Crystal record: VReNbS6 (Cm)

This crystal was modelled from VMoNbS6 (Cm; itself made from MoS2 by substitution) by replacing Mo by Re.

How was it computed?
The geometry is from rev-vdW-DF2 (VASP, 500 eV cutoff) under symmetry constraints.

Computing times, on virtual CPUs of a shared Intel Xeon server
Method | k-points | One run
rev-vdW-DF2 (VASP) | 9×5×9 | not given
r2SCAN+D3(BJ) (VASP) | 9×5×9 | not given
PBEsol+DMFT (w2dynamics) | 12×6×12 | 27 min on 8 CPUs
One run is the wall time to compute the 9-atom cell from scratch, at fixed geometry with those k-points, plus any analysis of its bands, orbitals and charges, which differs between methods. DMFT's k-points and times are for primitive cells, which can have fewer atoms, and one run covers its bands and all the iterations of its loop.

The formation energy's elemental references include the S8 molecule. The density of states is a broadened average over interpolated bands, and can be 20% or more from the value at the Fermi level itself.

Where are the atoms?
{"space_group": "Cm (No. 8)", "abc_angstrom": [16.612, 3.192, 6.266], "angles": [90, 107.26, 90], "sites": [["S", "2a", 0.1955, 0, 0.7333], ["S", "2a", 0.2551, 0, 0.267], ["S", "2a", 0.8625, 0, 0.7497], ["S", "2a", 0.9187, 0, 0.2527], ["S", "2a", 0.5233, 0, 0.7489], ["S", "2a", 0.5797, 0, 0.2517], ["V", "2a", 0.9982, 0, 0.0011], ["Nb", "2a", 0.6682, 0, 0.0006], ["Re", "2a", 0.333, 0, 0.0009]]}

What does the calculation predict?
Formation energy (eV/atom): rev-vdW-DF2 gives −1.034
Volume per atom (Å³): rev-vdW-DF2 gives 17.63
Density of states at E_F (states/eV per atom): rev-vdW-DF2 gives 0.45

It has no band gap in rev-vdW-DF2, and the states at the Fermi level are mainly V d and Nb d. Dynamical mean-field theory (PBEsol+DMFT in w2dynamics; U = 3 eV and J = 0.48 eV on Nb d; U = 4.9 eV and J = 0.64 eV on V d; a static U of 3 eV on S p) describes the paramagnet at 600 K. Such results depend on U and J, and some true Mott insulators stay metals. The paramagnet is a Fermi liquid. It has a mass enhancement of 1.2 and no large unscreened d moment.